Relaxed structures: AlGa

In AlGa, one Al atom in 15 (next to 8 Al and 2 Ga) was replaced by Mg, Si or Cd. All runs used one cell of 30 atoms, in which the atoms and the lattice relaxed.

AlGa (Amm2), relaxed in r2SCAN (VASP):
{"group": "Amm2", "cell": {"a": 8.934, "b": 2.746, "c": 8.59}, "sites": [["Al", "2a", 0, 0, 0.8637], ["Al", "4c", 0.161, 0, 0.136], ["Ga", "2b", 0.5, 0, 0.1319], ["Ga", "4c", 0.3243, 0, 0.8662]]}

AlGa (Amm2), relaxed in PBEsol (GPAW):
{"group": "Amm2", "cell": {"a": 8.894, "b": 2.749, "c": 8.689}, "sites": [["Al", "2a", 0, 0, 0.8643], ["Al", "4c", 0.1626, 0, 0.1347], ["Ga", "2b", 0.5, 0, 0.1314], ["Ga", "4c", 0.3284, 0, 0.8675]]}

Mg substituting for Al (next to 8 Al and 2 Ga) in AlGa (Amm2), 1 in 15, relaxed in r2SCAN (VASP):
{"group": "Amm2", "cell": {"a": 8.858, "b": 13.91, "c": 8.631}, "sites": [["Al", "4c", 0.1802, 0, 0.8439], ["Al", "4d", 0, 0.0993, 0.6361], ["Al", "4d", 0, 0.2072, 0.1474], ["Al", "8f", 0.1602, 0.1003, 0.3636], ["Al", "8f", 0.1615, 0.1955, 0.8753], ["Ga", "2b", 0.5, 0, 0.8604], ["Ga", "4c", 0.3259, 0, 0.1288], ["Ga", "4e", 0.5, 0.0993, 0.3599], ["Ga", "4e", 0.5, 0.1976, 0.8777], ["Ga", "8f", 0.3234, 0.202, 0.1441], ["Ga", "8f", 0.3317, 0.1042, 0.6266], ["Mg", "2a", 0, 0, 0.1137]]}

Mg substituting for Al (next to 8 Al and 2 Ga) in AlGa (Amm2), 1 in 15, relaxed in PBEsol (GPAW):
{"group": "Amm2", "cell": {"a": 8.83, "b": 13.867, "c": 8.76}, "sites": [["Al", "4c", 0.1757, 0, 0.845], ["Al", "4d", 0, 0.1002, 0.6332], ["Al", "4d", 0, 0.2066, 0.1477], ["Al", "8f", 0.1624, 0.1961, 0.8769], ["Al", "8f", 0.1626, 0.0997, 0.3645], ["Ga", "2b", 0.5, 0, 0.8568], ["Ga", "4c", 0.3319, 0, 0.1234], ["Ga", "4e", 0.5, 0.0987, 0.3629], ["Ga", "4e", 0.5, 0.1979, 0.8797], ["Ga", "8f", 0.3273, 0.2018, 0.1432], ["Ga", "8f", 0.3331, 0.1037, 0.6264], ["Mg", "2a", 0, 0, 0.1154]]}

Si substituting for Al (next to 8 Al and 2 Ga) in AlGa (Amm2), 1 in 15, relaxed in r2SCAN (VASP):
{"group": "Amm2", "cell": {"a": 8.949, "b": 13.784, "c": 8.497}, "sites": [["Al", "4c", 0.1579, 0, 0.8751], ["Al", "4d", 0, 0.0991, 0.6369], ["Al", "4d", 0, 0.1965, 0.1323], ["Al", "8f", 0.1595, 0.2019, 0.8595], ["Al", "8f", 0.1634, 0.0986, 0.3627], ["Ga", "2b", 0.5, 0, 0.8626], ["Ga", "4c", 0.3336, 0, 0.1366], ["Ga", "4e", 0.5, 0.1009, 0.3771], ["Ga", "4e", 0.5, 0.2016, 0.8601], ["Ga", "8f", 0.3188, 0.0996, 0.638], ["Ga", "8f", 0.3243, 0.1987, 0.1286], ["Si", "2a", 0, 0, 0.1463]]}

Si substituting for Al (next to 8 Al and 2 Ga) in AlGa (Amm2), 1 in 15, relaxed in PBEsol (GPAW):
{"group": "Amm2", "cell": {"a": 8.925, "b": 13.7, "c": 8.644}, "sites": [["Al", "4c", 0.1589, 0, 0.8773], ["Al", "4d", 0, 0.0993, 0.6365], ["Al", "4d", 0, 0.1958, 0.1303], ["Al", "8f", 0.1614, 0.2019, 0.8599], ["Al", "8f", 0.1643, 0.0991, 0.3651], ["Ga", "2b", 0.5, 0, 0.8673], ["Ga", "4c", 0.3338, 0, 0.1367], ["Ga", "4e", 0.5, 0.1006, 0.3761], ["Ga", "4e", 0.5, 0.2014, 0.8609], ["Ga", "8f", 0.3239, 0.0993, 0.6363], ["Ga", "8f", 0.3286, 0.1988, 0.1265], ["Si", "2a", 0, 0, 0.1461]]}

Cd substituting for Al (next to 8 Al and 2 Ga) in AlGa (Amm2), 1 in 15, relaxed in r2SCAN (VASP):
{"group": "Amm2", "cell": {"a": 8.943, "b": 13.924, "c": 8.573}, "sites": [["Al", "4c", 0.1716, 0, 0.8548], ["Al", "4d", 0, 0.0995, 0.6363], ["Al", "4d", 0, 0.2036, 0.1379], ["Al", "8f", 0.162, 0.1991, 0.8655], ["Al", "8f", 0.1639, 0.1008, 0.3656], ["Cd", "2a", 0, 0, 0.1239], ["Ga", "2b", 0.5, 0, 0.8651], ["Ga", "4c", 0.3336, 0, 0.1358], ["Ga", "4e", 0.5, 0.1009, 0.368], ["Ga", "4e", 0.5, 0.2, 0.8696], ["Ga", "8f", 0.3241, 0.2002, 0.1365], ["Ga", "8f", 0.3289, 0.1017, 0.6338]]}

Cd substituting for Al (next to 8 Al and 2 Ga) in AlGa (Amm2), 1 in 15, relaxed in PBEsol (GPAW):
{"group": "Amm2", "cell": {"a": 8.936, "b": 13.803, "c": 8.701}, "sites": [["Al", "4c", 0.1691, 0, 0.859], ["Al", "4d", 0, 0.0996, 0.6359], ["Al", "4d", 0, 0.2025, 0.1359], ["Al", "8f", 0.1625, 0.1997, 0.8658], ["Al", "8f", 0.1645, 0.1006, 0.3674], ["Cd", "2a", 0, 0, 0.1273], ["Ga", "2b", 0.5, 0, 0.8678], ["Ga", "4c", 0.3341, 0, 0.1335], ["Ga", "4e", 0.5, 0.1004, 0.37], ["Ga", "4e", 0.5, 0.1999, 0.8699], ["Ga", "8f", 0.3277, 0.2, 0.1333], ["Ga", "8f", 0.3307, 0.1008, 0.6326]]}
